Relaxed structures: Cu2ScAlO4

One point defect at a time was put into Cu2ScAlO4: Al vacancy; Cu-on-Al antisite. The perfect cell has 32 atoms. Its lattice was held, and the atoms relaxed.

A neutral Al vacancy in Cu2ScAlO4 (P2/m), 32-atom cell, spin-polarized, relaxed in PBEsol (VASP):
{"group": "C2/m", "cell": {"a": 10.575, "b": 12.108, "c": 6.626, "beta": 121.89}, "sites": [["Al", "2d", 0, 0.5, 0.5], ["Al", "4h", 0, 0.2569, 0.5], ["Cu", "2a", 0, 0, 0], ["Cu", "2b", 0, 0.5, 0], ["Cu", "4g", 0, 0.2565, 0], ["Cu", "8j", 0.2415, 0.3576, 0.9892], ["O", "4i", 0.0971, 0.5, 0.3188], ["O", "4i", 0.1123, 0, 0.3087], ["O", "8j", 0.0936, 0.2532, 0.3197], ["O", "8j", 0.1303, 0.3802, 0.6709], ["O", "8j", 0.147, 0.1544, 0.6976], ["Sc", "8j", 0.2412, 0.124, 0.5051]]}

A neutral Cu-on-Al antisite in Cu2ScAlO4 (P2/m), 32-atom cell, spin-polarized, relaxed in PBEsol (VASP):
{"group": "C2/m", "cell": {"a": 10.575, "b": 12.108, "c": 6.626, "beta": 121.89}, "sites": [["Al", "2d", 0, 0.5, 0.5], ["Al", "4h", 0, 0.2538, 0.5], ["Cu", "2a", 0, 0, 0], ["Cu", "2b", 0, 0.5, 0], ["Cu", "2c", 0, 0, 0.5], ["Cu", "4g", 0, 0.2518, 0], ["Cu", "8j", 0.2485, 0.3673, 0.9959], ["O", "4i", 0.0956, 0.5, 0.3223], ["O", "4i", 0.1011, 0, 0.3191], ["O", "8j", 0.0952, 0.2509, 0.3228], ["O", "8j", 0.1308, 0.3771, 0.6727], ["O", "8j", 0.1365, 0.138, 0.6843], ["Sc", "8j", 0.2486, 0.125, 0.5049]]}
